Relaxed structures: MgNi2Ga

Films of MgNi2Ga with (110) faces were cut to different thicknesses. Each has the bulk's composition, and bare surfaces. The in-plane lattice was held at the bulk's, and all atoms relaxed.

The (110) surface of MgNi2Ga (Fm-3m), 4.1 Å film, relaxed in r2SCAN (VASP):
8
Lattice="4.1344 0 0 0 5.8469 0 0 0 15.0656" pbc="T T F"
Mg 2.067 0 6.045
Ga 2.067 2.923 6.462
Ni 0 1.676 6.794
Ni 0 4.17 6.794
Ni 2.067 1.247 8.272
Ni 2.067 4.6 8.272
Ga 0 0 8.603
Mg 0 2.923 9.021

The (110) surface of MgNi2Ga (Fm-3m), 4.1 Å film, relaxed in PBEsol (VASP):
8
Lattice="4.1304 0 0 0 5.8413 0 0 0 15.0656" pbc="T T F"
Mg 2.065 0 6.039
Ga 2.065 2.921 6.479
Ni 0 1.679 6.796
Ni 0 4.163 6.796
Ni 2.065 1.242 8.269
Ni 2.065 4.599 8.269
Ga 0 0 8.586
Mg 0 2.921 9.027

The (110) surface of MgNi2Ga (Fm-3m), 6.2 Å film, relaxed in r2SCAN (VASP):
12
Lattice="4.1344 0 0 0 5.8469 0 0 0 17.1312" pbc="T T F"
Mg 2.067 0 6.156
Ga 2.067 2.923 6.517
Ni 0 1.533 6.642
Ni 0 4.313 6.642
Ga 0 0 8.566
Ni 2.067 1.353 8.566
Mg 0 2.923 8.566
Ni 2.067 4.494 8.566
Ni 0 1.533 10.489
Ni 0 4.313 10.489
Ga 2.067 2.923 10.614
Mg 2.067 0 10.975

The (110) surface of MgNi2Ga (Fm-3m), 6.2 Å film, relaxed in PBEsol (VASP):
12
Lattice="4.1304 0 0 0 5.8413 0 0 0 17.1312" pbc="T T F"
Mg 2.065 0 6.137
Ga 2.065 2.921 6.532
Ni 0 1.528 6.643
Ni 0 4.314 6.643
Ga 0 0 8.566
Ni 2.065 1.34 8.566
Mg 0 2.921 8.566
Ni 2.065 4.501 8.566
Ni 0 1.528 10.488
Ni 0 4.314 10.488
Ga 2.065 2.921 10.599
Mg 2.065 0 10.994

The (110) surface of MgNi2Ga (Fm-3m), 8.3 Å film, relaxed in r2SCAN (VASP):
16
Lattice="4.1344 0 0 0 5.8469 0 0 0 19.1968" pbc="T T F"
Mg 2.067 0 6.17
Ga 2.067 2.923 6.399
Ni 0 1.621 6.668
Ni 0 4.226 6.668
Ga 0 0 8.508
Ni 2.067 1.448 8.451
Ni 2.067 4.398 8.451
Mg 0 2.923 8.73
Mg 2.067 0 10.467
Ni 0 1.475 10.746
Ga 2.067 2.923 10.689
Ni 0 4.372 10.746
Ni 2.067 1.302 12.529
Ni 2.067 4.545 12.529
Ga 0 0 12.797
Mg 0 2.923 13.027

The (110) surface of MgNi2Ga (Fm-3m), 8.3 Å film, relaxed in PBEsol (VASP):
16
Lattice="4.1304 0 0 0 5.8413 0 0 0 19.1968" pbc="T T F"
Mg 2.065 0 6.143
Ga 2.065 2.921 6.409
Ni 0 1.62 6.671
Ni 0 4.222 6.671
Ni 2.065 1.431 8.424
Ni 2.065 4.41 8.424
Ga 0 0 8.515
Mg 0 2.921 8.739
Mg 2.065 0 10.457
Ga 2.065 2.921 10.681
Ni 0 1.489 10.773
Ni 0 4.352 10.773
Ni 2.065 1.301 12.526
Ni 2.065 4.54 12.526
Ga 0 0 12.788
Mg 0 2.921 13.054
